Relaxed structures: MnCo2Ge

In MnCo2Ge, every Mn atom was replaced by Fe or Zn. Each began in the structure of MnCo2Ge, and the atoms and the lattice relaxed within its symmetry.

MnCo2Ge (Fm-3m), spin-polarized, relaxed in PBE (GPAW):
{"group": "Fm-3m", "cell": {"a": 5.742}, "sites": [["Co", "8c", 0.25, 0.25, 0.25], ["Ge", "4a", 0, 0, 0], ["Mn", "4b", 0, 0, 0.5]]}

ZnCo2Ge (Fm-3m), relaxed in PBEsol (VASP):
{"group": "Fm-3m", "cell": {"a": 5.659}, "sites": [["Co", "8c", 0.25, 0.25, 0.25], ["Ge", "4a", 0, 0, 0], ["Zn", "4b", 0, 0, 0.5]]}

ZnCo2Ge (Fm-3m), relaxed in PBE (GPAW):
{"group": "Fm-3m", "cell": {"a": 5.745}, "sites": [["Co", "8c", 0.25, 0.25, 0.25], ["Ge", "4a", 0, 0, 0], ["Zn", "4b", 0, 0, 0.5]]}

ZnCo2Ge (Fm-3m), relaxed in r2SCAN (VASP):
{"group": "Fm-3m", "cell": {"a": 5.672}, "sites": [["Co", "8c", 0.25, 0.25, 0.25], ["Ge", "4a", 0, 0, 0], ["Zn", "4b", 0, 0, 0.5]]}

ZnCo2Ge (Fm-3m), held on the lattice of MnCo2Ge, spin-polarized, relaxed in PBEsol (VASP):
{"group": "Fm-3m", "cell": {"a": 5.653}, "sites": [["Co", "8c", 0.25, 0.25, 0.25], ["Ge", "4a", 0, 0, 0], ["Zn", "4b", 0, 0, 0.5]]}

ZnCo2Ge (Fm-3m), held on the lattice of MnCo2Ge, spin-polarized, relaxed in PBE (GPAW):
{"group": "Fm-3m", "cell": {"a": 5.742}, "sites": [["Co", "8c", 0.25, 0.25, 0.25], ["Ge", "4a", 0, 0, 0], ["Zn", "4b", 0, 0, 0.5]]}

ZnCo2Ge (Fm-3m), held on the lattice of MnCo2Ge, spin-polarized, relaxed in r2SCAN (VASP) (doubtful):
{"group": "Fm-3m", "cell": {"a": 5.687}, "sites": [["Co", "8c", 0.25, 0.25, 0.25], ["Ge", "4a", 0, 0, 0], ["Zn", "4b", 0, 0, 0.5]]}
